Tetragonal Rb2CoNiF6 from first principles

The starting structure is that of K2MgCuF6 (P4/mmm), with Cu replaced by Co, K replaced by Rb, and Mg replaced by Ni.

VASP relaxed the atoms and the lattice in PBE+U, with PBE PAW potentials (F, Co, Ni_pv, Rb_sv), a 520 eV cutoff, Gaussian smearing of 0.05 eV, U = 3.32 eV on Co d, U = 6.2 eV on Ni d and 6×6×2 k-points along the computed cell's own vectors. r2SCAN was run once at that geometry, with no U, from the same starting spins. The spins are collinear and spin–orbit coupling is left out, so no moment has an orbital part. An atom's moment is the part within a sphere round it, so the atoms' moments needn't add up to the cell's. In a test, such moments on V to Ni lay typically 0.2 to 0.4 μB from measured ordered moments. In a test, a search of spin orders like the one below ended with antiparallel spins for three in four known antiferromagnets, and with parallel ones for seven in eight ferromagnets.

Computing times, on virtual CPUs of a shared server
Method | k-points | Work | Runs | Total CPU time
PBE+U (VASP) | 6×6×2 | 1 cell of 20 atoms, relaxed | 13 | 16 h
r2SCAN (VASP) | 6×6×2 | 1 cell of 20 atoms, fixed geometry | 1 | 6.6 h
A total includes any relaxation, mostly from another method's geometry, and further runs for band edges, spin states, other properties or references, whose cells and meshes can differ.

The PBE+U formation energy is against the pure elements, each relaxed by the same method but with no U on Co or Ni. It includes the fitted corrections of Wang et al. (2021) that the Materials Project uses: −0.462 eV for each F, −1.638 eV for each Co and −2.541 eV for each Ni. In a test on known compounds, such values lay typically 0.05 eV per atom from measured enthalpies, and over 0.18 in one case of ten. It doesn't show whether the crystal is stable against other compounds.

Property | Method and value
Net spin moment of the 20-atom cell | PBE+U gives 0.00 μB, r2SCAN gives 0.03 μB
Formation energy | PBE+U gives −2.640 eV/atom
Volume | PBE+U gives 14.38 Å³ per atom

In PBE+U the state given has antiparallel spins that cancel, and a gap at the computed k-points. Its spins started with sizes of 4 μB on Co and 3 μB on Ni. The cell was doubled to hold this order. The crystal was first relaxed from a start with parallel spins, and two other patterns of signs were then tried at that geometry. The lower lay 8 meV per atom of Co or Ni below the first state, so it was relaxed in its turn and was taken further. The first had parallel spins, with a net moment of 10.00 μB for this cell. So small a difference leaves the true order open. While the symmetry was kept, the lowest of these states had partly filled d levels and no gap. So it was relaxed again with no symmetry, which lets the d orbitals fill otherwise. That lowered it by 85 meV per atom, and gave the structure and values here. The orders weren't compared again. Any distortions of under 0.02 Å were then averaged out.

The crystal is tetragonal (P4/mmm). Its 20-atom cell in JSON:
{"lattice_angstrom": [[4.1588, 0.0, 0.0], [0.0, 4.1588, 0.0], [0.0, 0.0, 16.6291]], "species": ["F", "F", "F", "F", "F", "F", "F", "F", "F", "F", "F", "F", "Co", "Co", "Ni", "Ni", "Rb", "Rb", "Rb", "Rb"], "fractional": [[0.0004, 0.9981, 0.1259], [0.0004, 0.9981, 0.3732], [0.0004, 0.4981, 0.9995], [0.0004, 0.4981, 0.2495], [0.5004, 0.9981, 0.9995], [0.5004, 0.9981, 0.2495], [0.0004, 0.9981, 0.6259], [0.0004, 0.9981, 0.8732], [0.0004, 0.4981, 0.4995], [0.0004, 0.4981, 0.7495], [0.5004, 0.9981, 0.4995], [0.5004, 0.9981, 0.7495], [0.0004, 0.9981, 0.9995], [0.0004, 0.9981, 0.4995], [0.0004, 0.9981, 0.2495], [0.0004, 0.9981, 0.7495], [0.5004, 0.4981, 0.1253], [0.5004, 0.4981, 0.3738], [0.5004, 0.4981, 0.6253], [0.5004, 0.4981, 0.8738]]}

Spin moments in μB, in the same order of atoms:
PBE+U: 0.04 0.00 0.05 0.04 0.05 0.04 −0.04 0.00 −0.05 −0.04 −0.05 −0.04 2.81 −2.81 1.86 −1.86 0.00 0.00 0.00 0.00
r2SCAN: −0.05 0.00 −0.07 −0.06 −0.07 −0.06 0.06 0.01 0.07 0.06 0.07 0.06 −2.78 2.76 −1.78 1.78 0.00 0.00 0.00 0.00